Relaxed structures: Pb5S3SeTe

In Pb5S3SeTe, one Pb atom in 20 (site 1 of 5) was replaced by Al, In or Bi. All runs used one cell of 40 atoms, in which the atoms and the lattice relaxed.

Al substituting for Pb (site 1 of 5) in Pb5S3SeTe (R3m), 1 in 20, relaxed in PBEsol:
{"group": "R3m", "cell": {"a": 8.538, "c": 51.78}, "sites": [["Al", "3a", 0, 0, 0.0011], ["Pb", "3a", 0, 0, 0.2032], ["Pb", "3a", 0, 0, 0.3977], ["Pb", "3a", 0, 0, 0.6035], ["Pb", "3a", 0, 0, 0.7932], ["Pb", "9b", 0.0009, 0.5004, 0.2039], ["Pb", "9b", 0.0072, 0.5036, 0.6065], ["Pb", "9b", 0.167, 0.3339, 0.3343], ["Pb", "9b", 0.1674, 0.3347, 0.1263], ["Pb", "9b", 0.1705, 0.341, 0.7291], ["S", "3a", 0, 0, 0.0958], ["S", "3a", 0, 0, 0.3035], ["S", "3a", 0, 0, 0.6989], ["S", "9b", 0.0153, 0.5077, 0.0937], ["S", "9b", 0.0515, 0.5257, 0.6945], ["S", "9b", 0.192, 0.384, 0.6411], ["Se", "3a", 0, 0, 0.9042], ["Se", "9b", 0.1705, 0.3409, 0.239], ["Te", "3a", 0, 0, 0.4987], ["Te", "9b", 0.0017, 0.5008, 0.4983]]}

In substituting for Pb (site 1 of 5) in Pb5S3SeTe (R3m), 1 in 20, relaxed in PBEsol:
{"group": "R3m", "cell": {"a": 8.539, "c": 52.046}, "sites": [["In", "3a", 0, 0, 0.0011], ["Pb", "3a", 0, 0, 0.2036], ["Pb", "3a", 0, 0, 0.3976], ["Pb", "3a", 0, 0, 0.6044], ["Pb", "3a", 0, 0, 0.7934], ["Pb", "9b", 0.0004, 0.5002, 0.2037], ["Pb", "9b", 0.0028, 0.5014, 0.6055], ["Pb", "9b", 0.1668, 0.3336, 0.3343], ["Pb", "9b", 0.167, 0.334, 0.1266], ["Pb", "9b", 0.1682, 0.3365, 0.73], ["S", "3a", 0, 0, 0.0958], ["S", "3a", 0, 0, 0.303], ["S", "3a", 0, 0, 0.6991], ["S", "9b", 0.009, 0.5045, 0.0945], ["S", "9b", 0.0252, 0.5126, 0.6968], ["S", "9b", 0.1783, 0.3566, 0.6384], ["Se", "3a", 0, 0, 0.904], ["Se", "9b", 0.1691, 0.3383, 0.2382], ["Te", "3a", 0, 0, 0.4985], ["Te", "9b", 0.0006, 0.5003, 0.4984]]}

Bi substituting for Pb (site 1 of 5) in Pb5S3SeTe (R3m), 1 in 20, relaxed in PBEsol:
{"group": "R3m", "cell": {"a": 8.57, "c": 52.102}, "sites": [["Bi", "3a", 0, 0, 0.999], ["Pb", "3a", 0, 0, 0.2065], ["Pb", "3a", 0, 0, 0.3958], ["Pb", "3a", 0, 0, 0.6022], ["Pb", "3a", 0, 0, 0.7966], ["Pb", "9b", 0.0001, 0.5, 0.7965], ["Pb", "9b", 0.0001, 0.5001, 0.3953], ["Pb", "9b", 0.1667, 0.3334, 0.3324], ["Pb", "9b", 0.1667, 0.3335, 0.54], ["Pb", "9b", 0.1668, 0.3337, 0.9359], ["S", "3a", 0, 0, 0.3006], ["S", "3a", 0, 0, 0.6971], ["S", "3a", 0, 0, 0.9041], ["S", "9b", 0.0111, 0.5056, 0.6961], ["S", "9b", 0.1695, 0.3389, 0.2383], ["S", "9b", 0.1728, 0.3457, 0.6352], ["Se", "3a", 0, 0, 0.096], ["Se", "9b", 0.0032, 0.5016, 0.0955], ["Te", "3a", 0, 0, 0.5014], ["Te", "9b", 0.1669, 0.3338, 0.8349]]}
